Computed properties of Cd3SeO6 (P21/c)

This crystal was built from Cd3TeO6 (P21/c) by replacing Te by Se.

Method
The geometry is from PBEsol (VASP, 520 eV cutoff) under symmetry constraints. Single-point runs followed with r2SCAN (VASP). Values from the machine-learned potential PET-MAD-S 1.6 follow a separate relaxation.

Computing times, on virtual CPUs of a shared server
Method | k-points | One run
PBEsol (VASP) | 5×4×3 | 5.6 min on 1 CPU
r2SCAN (VASP) | 5×4×3 | 5.1 min on 4 CPUs
PET-MAD-S 1.6 | n/a | under 1 s on 1 CPU
One run is the wall time to compute the 20-atom cell from scratch, at fixed geometry with those k-points, plus any analysis of its bands, orbitals and charges, which differs between methods.

Structure
data_Cd3SeO6
_symmetry_space_group_name_H-M 'P21/c'
_symmetry_Int_Tables_number 14
_cell_length_a 5.408
_cell_length_b 5.561
_cell_length_c 9.497
_cell_angle_alpha 90
_cell_angle_beta 124.26
_cell_angle_gamma 90
loop_
_atom_site_label
_atom_site_fract_x
_atom_site_fract_y
_atom_site_fract_z
O1 0.0884 0.2325 0.4236
O2 0.7798 0.1773 0.052
O3 0.3333 0.0624 0.2164
Cd1 0.2403 0.4515 0.255
Cd2 0.5 0 0.5
Se1 0 0 0

Se has 6 O at 1.82 to 1.85 Å.

Properties
Property | Method and value
Band gap (eV) | PBEsol gives 0.18, r2SCAN gives 0.76
Formation energy (eV/atom) | PBEsol gives −0.969
Volume per atom (Å³) | PBEsol gives 11.80, PET-MAD-S 1.6 gives 11.68
Bulk modulus (GPa) | PET-MAD-S 1.6 gives 157

The PBEsol gap is so narrow that the bands may be crossed or inverted.

Stability
At 0 K, PET-MAD-S 1.6 finds it unstable, with imaginary vibration in a supercell of 80 atoms (down to 38i cm⁻¹).